Monoclinic Tb6Gd2Ir5C12 from first principles

The starting structure is that of Tb8Rh5C12 (C2/m), with the Tb on one of its sites replaced by Gd, and Rh replaced by Ir.

Method
VASP relaxed the atoms and the lattice in PBE+U, with PBE PAW potentials (C, Gd, Tb_3, Ir), a 520 eV cutoff, Gaussian smearing of 0.1 eV, U = 6 eV on Gd f and 7×4×7 k-points along the computed cell's own vectors. The spins are collinear and spin–orbit coupling is left out, so no moment has an orbital part. An atom's moment is the part within a sphere round it, so the atoms' moments needn't add up to the cell's. In a test, a search of spin orders like the one below ended with antiparallel spins for three in four known antiferromagnets, and with parallel ones for seven in eight ferromagnets.

Computing times, on virtual CPUs of a shared Intel Xeon server
Method | k-points | Work | Runs | Total CPU time
PBE+U (VASP) | 7×4×7 | 1 cell of 25 atoms, relaxed | 4 | 37 h
A total includes any relaxation, mostly from another method's geometry, and further runs for band edges, spin states, other properties or references, whose cells and meshes can differ.

The 4f electrons of Tb are frozen in the core, as in Tb³⁺, so no computed moment includes theirs. By Hund's rules the free ion has 9 μB, from spin and orbit together, and a crystal's field can lower that. The PBE+U formation energy is against the pure elements, each relaxed by the same method, and has no fitted corrections. In a test on known compounds, such values lay typically 0.05 eV per atom from measured enthalpies, and over 0.18 in one case of ten. It doesn't show whether the crystal is stable against other compounds.

Results
Property | Method and value
Net spin moment of the 25-atom cell, without the 4f electrons of Tb | PBE+U gives 14.19 μB
Formation energy | PBE+U gives −0.355 eV/atom
Volume | PBE+U gives 15.30 Å³ per atom

In PBE+U the state given has parallel spins, and no gap or one of under 0.1 eV. Its spins started with sizes of 7 μB on Gd. The crystal was first relaxed from a start with parallel spins, and one other pattern of signs was then tried at that geometry. The first state is the one given. The other had antiparallel spins that cancel, and lay within 1 meV per atom of Gd of it, above or below. So small a difference leaves the true order open. The relaxation kept the symmetry of the atoms and their starting spins. Any distortions of under 0.02 Å were then averaged out.

Structure
The crystal is monoclinic (C2/m). Its 25-atom cell in JSON:
{"lattice_angstrom": [[0.0, 3.6358, 0.0], [-0.4534, 0.0, 7.4654], [14.0877, -1.8179, 0.0538]], "species": ["C", "C", "C", "C", "C", "C", "C", "C", "C", "C", "C", "C", "Gd", "Gd", "Tb", "Tb", "Tb", "Tb", "Tb", "Tb", "Ir", "Ir", "Ir", "Ir", "Ir"], "fractional": [[0.976, 0.2432, 0.952], [0.024, 0.7568, 0.048], [0.9497, 0.3814, 0.8994], [0.0503, 0.6186, 0.1006], [0.8316, 0.6506, 0.6633], [0.1684, 0.3494, 0.3367], [0.7835, 0.6325, 0.567], [0.2165, 0.3675, 0.433], [0.8399, 0.0858, 0.6797], [0.1601, 0.9142, 0.3203], [0.7942, 0.1275, 0.5883], [0.2058, 0.8725, 0.4117], [0.5458, 0.2915, 0.0916], [0.4542, 0.7085, 0.9084], [0.7077, 0.1246, 0.4154], [0.2923, 0.8754, 0.5846], [0.6995, 0.606, 0.399], [0.3005, 0.394, 0.601], [0.5875, 0.8299, 0.175], [0.4125, 0.1701, 0.825], [0.0, 0.0, 0.0], [0.8908, 0.5131, 0.7817], [0.1092, 0.4869, 0.2183], [0.8817, 0.8735, 0.7634], [0.1183, 0.1265, 0.2366]]}

Spin moments in μB, without the 4f electrons of Tb, in the same order of atoms:
PBE+U: −0.01 −0.01 −0.01 −0.01 0.00 0.00 0.00 0.00 0.00 0.00 0.00 0.00 6.89 6.89 0.00 0.00 0.00 0.00 0.00 0.00 −0.04 −0.02 −0.02 −0.02 −0.02